Computed properties of Zr4Mo2CN (P-3m1)

The starting structure is that of Ti4Al2CN (P-3m1), with Al replaced by Mo and Ti replaced by Zr.

We optimised the atoms and lattice with plane-wave PBE in Quantum ESPRESSO, keeping the symmetry. For comparison we relaxed it with the machine-learned potential PET-MAD-S 1.6.

Computing times, on virtual CPUs of a shared server
Method | k-points | One run
PBE (Quantum ESPRESSO) | 14×14×3 | 2.5 min on 4 CPUs
PET-MAD-S 1.6 | n/a | under 1 s on 1 CPU
One run is the wall time to compute the 8-atom cell from scratch, at fixed geometry with those k-points, plus any analysis of its bands, orbitals and charges, which differs between methods.

A machine-learned potential finds that this structure, once disturbed, distorts and gains at least 54 meV per atom. The density of states is a broadened average over interpolated bands, and can be 20% or more from the value at the Fermi level itself. The formation energy's elemental references include diamond-cubic C.

data_Zr4Mo2CN
_symmetry_space_group_name_H-M 'P-3m1'
_symmetry_Int_Tables_number 164
_cell_length_a 3.187
_cell_length_b 3.187
_cell_length_c 14.766
_cell_angle_alpha 90
_cell_angle_beta 90
_cell_angle_gamma 120
loop_
_atom_site_label
_atom_site_fract_x
_atom_site_fract_y
_atom_site_fract_z
C1 0 0 0
N1 0 0 0.5
Zr1 0.6667 0.3333 0.4091
Zr2 0.6667 0.3333 0.0922
Mo1 0.3333 0.6667 0.2516

Method | Formation energy (eV/atom) | Volume per atom (Å³) | Density of states at E_F (states/eV per atom)
PBE | −0.438 | 16.23 | 1.09
PET-MAD-S 1.6 | n/a | 16.30 | n/a

It has no band gap in PBE, and the states at the Fermi level are mainly Mo d and Zr d.

At 0 K, PET-MAD-S 1.6 finds it unstable, with imaginary vibration at the zone centre (down to 59i cm⁻¹).